Relaxed structures: TiCr3

In TiCr3, every Cr atom was replaced by Nb, Mo or W. Each began in the structure of TiCr3, and the atoms and the lattice relaxed within its symmetry.

TiCr3 (Immm), relaxed in LDA (GPAW):
{"group": "Immm", "cell": {"a": 2.863, "b": 4.052, "c": 8.133}, "sites": [["Cr", "2c", 0, 0, 0.5], ["Cr", "4j", 0, 0.5, 0.24], ["Ti", "2a", 0, 0, 0]]}

TiCr3 (Immm), relaxed in OFR2 (VASP):
{"group": "Immm", "cell": {"a": 2.893, "b": 4.087, "c": 8.222}, "sites": [["Cr", "2c", 0, 0, 0.5], ["Cr", "4j", 0, 0.5, 0.2382], ["Ti", "2a", 0, 0, 0]]}

TiCr3 (Immm), relaxed in r2SCAN+rVV10 (our DFT code):
{"group": "Immm", "cell": {"a": 2.906, "b": 4.092, "c": 8.288}, "sites": [["Cr", "2c", 0, 0, 0.5], ["Cr", "4j", 0, 0.5, 0.2384], ["Ti", "2a", 0, 0, 0]]}

TiNb3 (Immm), relaxed in PBEsol (our DFT code):
{"group": "Immm", "cell": {"a": 3.261, "b": 4.688, "c": 9.015}, "sites": [["Nb", "2c", 0, 0, 0.5], ["Nb", "4j", 0, 0.5, 0.2432], ["Ti", "2a", 0, 0, 0]]}

TiNb3 (Immm), relaxed in LDA (GPAW):
{"group": "Immm", "cell": {"a": 3.225, "b": 4.658, "c": 8.89}, "sites": [["Nb", "2c", 0, 0, 0.5], ["Nb", "4j", 0, 0.5, 0.2432], ["Ti", "2a", 0, 0, 0]]}

TiNb3 (Immm), relaxed in OFR2 (VASP):
{"group": "Immm", "cell": {"a": 3.273, "b": 4.71, "c": 9.035}, "sites": [["Nb", "2c", 0, 0, 0.5], ["Nb", "4j", 0, 0.5, 0.2424], ["Ti", "2a", 0, 0, 0]]}

TiNb3 (Immm), relaxed in r2SCAN+rVV10 (our DFT code):
{"group": "Immm", "cell": {"a": 3.287, "b": 4.742, "c": 9.04}, "sites": [["Nb", "2c", 0, 0, 0.5], ["Nb", "4j", 0, 0.5, 0.2422], ["Ti", "2a", 0, 0, 0]]}

TiNb3 (Immm), relaxed in HSE06 (our DFT code):
{"group": "Immm", "cell": {"a": 3.291, "b": 4.781, "c": 8.964}, "sites": [["Nb", "2c", 0, 0, 0.5], ["Nb", "4j", 0, 0.5, 0.2401], ["Ti", "2a", 0, 0, 0]]}

TiMo3 (Immm), relaxed in r2SCAN+rVV10 (our DFT code):
{"group": "Immm", "cell": {"a": 3.151, "b": 4.405, "c": 8.933}, "sites": [["Mo", "2c", 0, 0, 0.5], ["Mo", "4j", 0, 0.5, 0.2433], ["Ti", "2a", 0, 0, 0]]}

TiW3 (Immm), relaxed in r2SCAN+rVV10 (our DFT code):
{"group": "Immm", "cell": {"a": 3.149, "b": 4.443, "c": 8.988}, "sites": [["Ti", "2a", 0, 0, 0], ["W", "2c", 0, 0, 0.5], ["W", "4j", 0, 0.5, 0.244]]}

TiW3 (Immm), relaxed in HSE06 (our DFT code):
{"group": "Immm", "cell": {"a": 3.153, "b": 4.414, "c": 9.058}, "sites": [["Ti", "2a", 0, 0, 0], ["W", "2c", 0, 0, 0.5], ["W", "4j", 0, 0.5, 0.2429]]}

TiW3 (Immm), held on the lattice of TiCr3, relaxed in r2SCAN (our DFT code):
{"group": "Immm", "cell": {"a": 2.913, "b": 4.101, "c": 8.309}, "sites": [["Ti", "2a", 0, 0, 0], ["W", "2c", 0, 0, 0.5], ["W", "4j", 0, 0.5, 0.2498]]}

TiW3 (Immm), held on the lattice of TiCr3, relaxed in PBEsol (our DFT code):
{"group": "Immm", "cell": {"a": 2.891, "b": 4.089, "c": 8.224}, "sites": [["Ti", "2a", 0, 0, 0], ["W", "2c", 0, 0, 0.5], ["W", "4j", 0, 0.5, 0.2509]]}

TiW3 (Immm), held on the lattice of TiCr3, relaxed in r2SCAN+rVV10 (our DFT code):
{"group": "Immm", "cell": {"a": 2.907, "b": 4.091, "c": 8.288}, "sites": [["Ti", "2a", 0, 0, 0], ["W", "2c", 0, 0, 0.5], ["W", "4j", 0, 0.5, 0.25]]}

TiW3 (Immm), held on the lattice of TiCr3, relaxed in HSE06 (our DFT code):
{"group": "Immm", "cell": {"a": 2.901, "b": 4.012, "c": 8.408}, "sites": [["Ti", "2a", 0, 0, 0], ["W", "2c", 0, 0, 0.5], ["W", "4j", 0, 0.5, 0.2489]]}
